Relaxed structures: MgZrBi

In MgZrBi, a fraction x of the Mg atoms was replaced by Zn. Every composition used one cell of 12 atoms with 4 of these sites, and the atoms and the lattice relaxed.

MgZrBi (P4/nmm), relaxed in optPBE-vdW (VASP):
{"group": "P4/nmm", "origin": 2, "cell": {"a": 4.435, "c": 7.58}, "sites": [["Bi", "2c", 0.25, 0.25, 0.7023], ["Mg", "2c", 0.25, 0.25, 0.3065], ["Zr", "2a", 0.25, 0.75, 0]]}

MgZrBi (P4/nmm), relaxed in r2SCAN+SOC (our DFT code):
{"group": "P4/nmm", "origin": 2, "cell": {"a": 4.401, "c": 7.551}, "sites": [["Bi", "2c", 0.25, 0.25, 0.7041], ["Mg", "2c", 0.25, 0.25, 0.3109], ["Zr", "2a", 0.25, 0.75, 0]]}

MgZrBi (P4/nmm), relaxed in HSE06 (our DFT code):
{"group": "P4/nmm", "origin": 2, "cell": {"a": 4.395, "c": 7.516}, "sites": [["Bi", "2c", 0.25, 0.25, 0.2948], ["Mg", "2c", 0.25, 0.25, 0.6893], ["Zr", "2a", 0.25, 0.75, 0]]}

Mg3ZnZr4Bi4 (I4mm), relaxed in PBEsol (our DFT code):
{"group": "I4mm", "cell": {"a": 6.166, "c": 14.834}, "sites": [["Bi", "2a", 0, 0, 0.097], ["Bi", "2a", 0, 0, 0.6048], ["Bi", "4b", 0, 0.5, 0.401], ["Mg", "2a", 0, 0, 0.4076], ["Mg", "4b", 0, 0.5, 0.0975], ["Zn", "2a", 0, 0, 0.8837], ["Zr", "8c", 0.2492, 0.2492, 0.2525]]}

Mg3ZnZr4Bi4 (I4mm), relaxed in HSE06 (our DFT code):
{"group": "I4mm", "cell": {"a": 6.208, "c": 14.89}, "sites": [["Bi", "2a", 0, 0, 0.098], ["Bi", "2a", 0, 0, 0.6047], ["Bi", "4b", 0, 0.5, 0.4004], ["Mg", "2a", 0, 0, 0.4079], ["Mg", "4b", 0, 0.5, 0.0964], ["Zn", "2a", 0, 0, 0.8868], ["Zr", "8c", 0.2494, 0.2494, 0.2522]]}

MgZnZr2Bi2 (Imma), relaxed in PBEsol (our DFT code):
{"group": "Imma", "cell": {"a": 6.142, "b": 6.156, "c": 14.612}, "sites": [["Bi", "4e", 0, 0.25, 0.3511], ["Bi", "4e", 0, 0.25, 0.8426], ["Mg", "4e", 0, 0.25, 0.155], ["Zn", "4e", 0, 0.25, 0.6349], ["Zr", "8f", 0.2488, 0, 0]]}

MgZnZr2Bi2 (Imma), relaxed in optPBE-vdW (VASP):
{"group": "Imma", "cell": {"a": 6.257, "b": 6.269, "c": 14.864}, "sites": [["Bi", "4e", 0, 0.25, 0.1568], ["Bi", "4e", 0, 0.25, 0.6493], ["Mg", "4e", 0, 0.25, 0.8458], ["Zn", "4e", 0, 0.25, 0.3674], ["Zr", "8f", 0.2482, 0, 0]]}

MgZnZr2Bi2 (Imma), relaxed in r2SCAN+SOC (our DFT code):
{"group": "Imma", "cell": {"a": 6.213, "b": 6.225, "c": 14.702}, "sites": [["Bi", "4e", 0, 0.25, 0.3435], ["Bi", "4e", 0, 0.25, 0.8513], ["Mg", "4e", 0, 0.25, 0.6562], ["Zn", "4e", 0, 0.25, 0.1349], ["Zr", "8f", 0.249, 0, 0.5]]}

MgZnZr2Bi2 (Imma), relaxed in HSE06 (our DFT code):
{"group": "Imma", "cell": {"a": 6.198, "b": 6.21, "c": 14.669}, "sites": [["Bi", "4e", 0, 0.25, 0.3517], ["Bi", "4e", 0, 0.25, 0.8443], ["Mg", "4e", 0, 0.25, 0.1558], ["Zn", "4e", 0, 0.25, 0.638], ["Zr", "8f", 0.2491, 0, 0]]}

MgZn3Zr4Bi4 (I4mm), relaxed in PBEsol (our DFT code):
{"group": "I4mm", "cell": {"a": 6.136, "c": 14.354}, "sites": [["Bi", "2a", 0, 0, 0.0978], ["Bi", "2a", 0, 0, 0.589], ["Bi", "4b", 0, 0.5, 0.406], ["Mg", "2a", 0, 0, 0.9023], ["Zn", "2a", 0, 0, 0.3854], ["Zn", "4b", 0, 0.5, 0.1109], ["Zr", "8c", 0.2496, 0.2496, 0.748]]}

MgZn3Zr4Bi4 (I4mm), relaxed in HSE06 (our DFT code):
{"group": "I4mm", "cell": {"a": 6.202, "c": 14.425}, "sites": [["Bi", "2a", 0, 0, 0.099], ["Bi", "2a", 0, 0, 0.5913], ["Bi", "4b", 0, 0.5, 0.4042], ["Mg", "2a", 0, 0, 0.9037], ["Zn", "2a", 0, 0, 0.3884], ["Zn", "4b", 0, 0.5, 0.1083], ["Zr", "8c", 0.2497, 0.2497, 0.7481]]}

ZnZrBi (P4/nmm), relaxed in r2SCAN (our DFT code):
{"group": "P4/nmm", "origin": 2, "cell": {"a": 4.395, "c": 7.066}, "sites": [["Bi", "2c", 0.25, 0.25, 0.6838], ["Zn", "2c", 0.25, 0.25, 0.2788], ["Zr", "2a", 0.25, 0.75, 0]]}

ZnZrBi (P4/nmm), relaxed in PBEsol (our DFT code):
{"group": "P4/nmm", "origin": 2, "cell": {"a": 4.328, "c": 7.051}, "sites": [["Bi", "2c", 0.25, 0.25, 0.6813], ["Zn", "2c", 0.25, 0.25, 0.2773], ["Zr", "2a", 0.25, 0.75, 0]]}

ZnZrBi (P4/nmm), relaxed in optPBE-vdW (VASP):
{"group": "P4/nmm", "origin": 2, "cell": {"a": 4.431, "c": 7.177}, "sites": [["Bi", "2c", 0.25, 0.25, 0.316], ["Zn", "2c", 0.25, 0.25, 0.7262], ["Zr", "2a", 0.25, 0.75, 0]]}

ZnZrBi (P4/nmm), relaxed in r2SCAN+SOC (our DFT code):
{"group": "P4/nmm", "origin": 2, "cell": {"a": 4.403, "c": 7.049}, "sites": [["Bi", "2c", 0.25, 0.25, 0.684], ["Zn", "2c", 0.25, 0.25, 0.2788], ["Zr", "2a", 0.25, 0.75, 0]]}

ZnZrBi (P4/nmm), relaxed in HSE06 (our DFT code):
{"group": "P4/nmm", "origin": 2, "cell": {"a": 4.386, "c": 7.083}, "sites": [["Bi", "2c", 0.25, 0.25, 0.3139], ["Zn", "2c", 0.25, 0.25, 0.7175], ["Zr", "2a", 0.25, 0.75, 0]]}
